Relaxed structures: Sb4Se3Te3

One point defect at a time was put into Sb4Se3Te3: Te-on-Se antisite (site 2 of 3); Sb vacancy (site 2 of 4). The perfect cell has 30 atoms. Its lattice was held, and the atoms relaxed.

Sb4Se3Te3 (P1), relaxed in r2SCAN+D3(BJ) (VASP):
30
Lattice="7.1914 -4.1546 -0.0278 -4.7571 0 -10.0714 7.1914 8.3092 -0.0278" pbc="T T T"
Te 2.422 -0.003 -10.052
Te 2.422 4.151 -10.052
Te 9.614 4.151 -10.08
Sb -2.222 -0.004 -8.177
Sb 4.969 -0.004 -8.204
Sb 8.347 2.074 -8.177
Sb 4.969 4.15 -8.204
Sb 1.155 -2.081 -8.149
Sb 1.155 2.074 -8.149
Se 0.006 -0.004 -6.6
Se 7.197 -0.004 -6.627
Se 7.197 4.15 -6.627
Te 3.707 -2.077 -6.514
Te 3.707 2.078 -6.514
Te 3.707 6.232 -6.514
Te 2.34 -0.002 -3.754
Te 2.34 4.153 -3.754
Te 9.531 4.153 -3.782
Se 5.979 -2.075 -3.37
Se 5.979 2.08 -3.37
Se 5.98 6.235 -3.37
Sb 8.353 2.081 -2.055
Sb 8.353 6.236 -2.055
Sb 1.161 2.081 -2.027
Sb 11.971 4.162 -1.874
Sb 4.78 0.008 -1.846
Sb 4.78 4.162 -1.846
Se 10.822 2.08 -0.076
Se 3.63 -2.075 -0.048
Se 3.63 2.08 -0.048

Sb4Se3Te3 (P1), relaxed in PBE+D3(BJ) (VASP):
30
Lattice="7.173 -4.1453 -0.0203 -4.7541 0 -9.7518 7.173 8.2906 -0.0203" pbc="T T T"
Te 2.397 -0.004 -9.705
Te 2.397 4.141 -9.705
Te 9.57 4.141 -9.725
Sb -2.229 -0.002 -7.927
Sb 4.944 -0.002 -7.947
Sb 4.944 4.143 -7.947
Sb 1.14 -2.078 -7.783
Sb 1.14 2.067 -7.783
Sb 8.313 2.067 -7.803
Se 7.163 -0.007 -6.262
Se 7.163 4.138 -6.262
Te 3.697 -2.07 -6.205
Se -0.01 -0.007 -6.242
Te 3.697 2.076 -6.205
Te 3.697 6.221 -6.205
Te 2.336 -0.004 -3.729
Te 2.336 4.141 -3.729
Te 9.509 4.141 -3.75
Se 5.981 -2.067 -3.384
Se 5.981 2.078 -3.384
Se 5.981 6.224 -3.384
Sb 8.353 2.075 -1.965
Sb 8.353 6.22 -1.965
Sb 4.761 0.007 -1.898
Sb 1.18 2.075 -1.944
Sb 4.761 4.152 -1.898
Sb 11.934 4.152 -1.918
Se 3.602 -2.068 -0.074
Se 3.602 2.077 -0.074
Se 10.775 2.077 -0.095

A neutral Te-on-Se antisite (site 2 of 3) in Sb4Se3Te3 (P1), 30-atom cell, relaxed in r2SCAN+D3(BJ) (VASP):
30
Lattice="7.1914 -4.1546 -0.0278 -4.7571 0 -10.0714 7.1914 8.3092 -0.0278" pbc="T T T"
Se -1.116 2.098 -10.066
Te 9.6 4.157 -10.091
Te 2.415 -0.009 -10.046
Te 2.432 4.153 -10.036
Sb 1.147 -2.084 -8.151
Sb -2.239 -0.008 -8.206
Sb 4.966 0.005 -8.231
Sb 8.355 2.078 -8.154
Sb 4.965 4.145 -8.189
Sb 1.157 2.071 -8.122
Se 0 -0.012 -6.606
Se 7.202 0.006 -6.631
Se 7.208 4.148 -6.617
Te 3.66 -2.087 -6.544
Te 3.716 2.082 -6.502
Te 3.711 6.238 -6.508
Te 9.512 4.142 -3.764
Te 2.357 -0.001 -3.736
Te 2.369 4.166 -3.736
Te 5.988 -2.077 -3.597
Se 5.985 2.1 -3.362
Se 5.974 6.215 -3.356
Sb 1.243 2.091 -1.986
Sb 8.35 2.076 -2.019
Sb 8.373 6.233 -1.996
Sb 4.76 0.032 -1.862
Sb 11.935 4.12 -1.9
Sb 4.791 4.178 -1.842
Se 3.603 -2.071 -0.088
Se 10.806 2.056 -0.044

A neutral Te-on-Se antisite (site 2 of 3) in Sb4Se3Te3 (P1), 30-atom cell, relaxed in PBE+D3(BJ) (VASP):
30
Lattice="7.173 -4.1453 -0.0203 -4.7541 0 -9.7518 7.173 8.2906 -0.0203" pbc="T T T"
Te 2.397 -0.007 -9.701
Te 2.408 4.142 -9.692
Te 9.565 4.145 -9.744
Sb -2.243 -0.006 -7.93
Sb 4.94 0.007 -7.936
Sb 4.941 4.141 -7.926
Sb 1.114 -2.086 -7.809
Sb 1.145 2.065 -7.772
Sb 8.32 2.077 -7.798
Se 7.176 0.014 -6.262
Se 7.173 4.143 -6.259
Te 3.642 -2.079 -6.231
Se -0.014 -0.027 -6.248
Te 3.702 2.081 -6.188
Te 3.696 6.225 -6.199
Te 2.35 -0.001 -3.722
Te 9.491 4.129 -3.745
Te 2.363 4.153 -3.716
Te 6 -2.068 -3.6
Se 5.981 2.096 -3.374
Se 5.97 6.203 -3.378
Sb 4.747 0.04 -1.891
Sb 1.254 2.082 -1.919
Sb 8.35 2.071 -1.944
Sb 11.899 4.107 -1.921
Sb 4.769 4.161 -1.874
Sb 8.361 6.218 -1.944
Se 3.585 -2.07 -0.097
Se 10.762 2.059 -0.063
Se 3.625 2.095 -0.013

A neutral Sb vacancy (site 2 of 4) in Sb4Se3Te3 (P1), 30-atom cell, relaxed in r2SCAN+D3(BJ) (VASP):
29
Lattice="7.1914 -4.1546 -0.0278 -4.7571 0 -10.0714 7.1914 8.3092 -0.0278" pbc="T T T"
Te 2.469 4.157 -10.082
Te -4.571 0.008 -9.906
Sb 0.886 1.923 -8.194
Sb 8.452 2.167 -8.213
Sb 1.084 -1.945 -8.105
Sb 4.93 4.225 -8.051
Sb 4.87 -0.082 -7.986
Se -0.227 -0.033 -6.823
Se 7.128 -0.196 -6.619
Se 7.234 4.277 -6.616
Te 3.626 6.239 -6.455
Te 3.541 -2.05 -6.449
Te 3.728 2.092 -6.44
Te 2.381 -0.043 -3.874
Te 2.41 4.164 -3.871
Te 9.671 4.17 -3.692
Se 5.977 -2.065 -3.443
Se 6.044 2.091 -3.373
Se 6.024 6.181 -3.38
Sb 1.123 2.081 -2.263
Sb 8.404 2.094 -2.079
Sb 8.311 6.231 -2.038
Sb 4.805 0.012 -1.825
Sb 4.826 4.16 -1.824
Sb 12.04 4.183 -1.653
Se 3.654 -2.133 -0.103
Te 7.228 -0.032 -0.069
Se 3.677 2.076 -0.061
Se 10.857 2.133 -0.119

A neutral Sb vacancy (site 2 of 4) in Sb4Se3Te3 (P1), 30-atom cell, relaxed in PBE+D3(BJ) (VASP):
29
Lattice="7.173 -4.1453 -0.0203 -4.7541 0 -9.7518 7.173 8.2906 -0.0203" pbc="T T T"
Te 2.413 -0.021 -9.761
Te 2.414 4.136 -9.738
Te -4.544 0.027 -9.578
Sb 4.879 -0.094 -7.866
Sb 4.917 4.224 -7.878
Sb 0.977 1.943 -7.794
Sb 8.346 2.122 -7.786
Sb 1.069 -1.968 -7.748
Se -0.151 -0.012 -6.363
Se 7.122 -0.059 -6.284
Te 3.607 -2.094 -6.201
Te 3.67 2.076 -6.219
Se 7.158 4.194 -6.248
Te 3.648 6.273 -6.171
Te 2.379 -0.042 -3.852
Te 2.395 4.163 -3.843
Te 9.637 4.141 -3.672
Se 5.969 -2.079 -3.401
Se 6.003 2.072 -3.386
Se 6.01 6.211 -3.381
Sb 1.172 2.06 -2.084
Sb 8.373 2.09 -1.995
Sb 8.311 6.217 -1.965
Sb 4.741 -0.01 -1.893
Sb 4.767 4.129 -1.861
Sb 12.048 4.175 -1.686
Se 3.614 -2.111 -0.092
Se 3.613 2.103 -0.117
Se 10.789 2.096 -0.069
